Crystal record: NiAsS (Pmn21)

The starting structure is a calculated one from the Alexandria database (agm002183360).

Method
The geometry is from r2SCAN (500 eV cutoff) under symmetry constraints. Values from PBEsol follow a separate relaxation.

Computing times, on virtual CPUs of a shared AMD EPYC server
Method | k-points | One run
r2SCAN | 11×8×7 | 1.7 min on 1 CPU
PBEsol | 11×8×7 | 50 s on 1 CPU
r2SCAN+rVV10 | 11×8×7 | 58 s on 1 CPU
HSE06 | 9×7×6 | 2 min on 4 CPUs
HSE03+SOC | 9×7×6 | 3.2 min on 16 CPUs
PBEsol+DMFT (w2dynamics) | 10×8×6 | not given
One run is the wall time to compute the 6-atom cell from scratch, at fixed geometry with those k-points, plus any analysis of its bands, orbitals and charges, which differs between methods. DMFT's k-points and times are for primitive cells, which can have fewer atoms, and one run covers its bands and all the iterations of its loop.

The properties listed below are for a state with no moment on Ni. The formation energy's elemental references include the S8 molecule. The plasma energy is the unscreened one, from the bands' slopes on the Fermi surface, which was sampled on a fine grid of its own, and not on the k-mesh. It is not the plasmon's energy, which is shifted by transitions between bands. Among metals that have been measured, Drude fits to optical data mostly come within 10% of such values for simple and noble metals. They are up to about 40% lower for transition metals and their compounds, and lower still for strongly correlated ones. The mean over directions is a root mean square. The resistivity is only the part that phonons cause in a perfect, ordered crystal, by the Boltzmann equation with harmonic phonons and no thermal expansion. In tests, half of 74 compounds measured 1.1 to 2 times r2SCAN's value, or 1.2 to 2.1 times PBEsol's, in part from their defects. A quarter measured more, carbides often several times as much, and a few about a third less than was computed. The mean over directions is the inverse of the mean conductivity, and is near a polycrystal's value.

Properties
Property | r2SCAN | PBEsol
Formation energy (eV/atom) | −0.393 | −0.414
Volume per atom (Å³) | 15.67 | 15.22
Resistivity from phonons at 300 K (mean over directions), in μΩ cm | 25.4 | 24.3
Drude plasma energy (mean over directions), in eV | 4.02 | 4.16

It has no band gap in r2SCAN. It has none in HSE06 or HSE03+SOC either. Dynamical mean-field theory (PBEsol+DMFT in w2dynamics; U = 8.5 eV and J = 0.93 eV on Ni d; a static U of 2 eV on As p and 3 eV on S p) describes the paramagnet at 600 K. Such results depend on U and J, and some true Mott insulators stay metals. The paramagnet is a Fermi liquid. It has a mass enhancement of 1.3 and no large unscreened d moment.

Experiment
A sample of this composition has been made, with a cell that fits P213 (quoted by Paar et al., 2005).

Stability
At 0 K, r2SCAN finds no imaginary vibration in a supercell of 144 atoms.

Structure
The crystal is orthorhombic (Pmn21). Its primitive cell in POSCAR format:
NiAsS
1.0
3.5567 0 0
0 4.6864 0
0 0 5.6406
S Ni As
2 2 2
Direct
0 0.0557 0.6245
0.5 0.9443 0.1245
0 0.2417 0.0002
0.5 0.7583 0.5002
0 0.4539 0.3798
0.5 0.5461 0.8798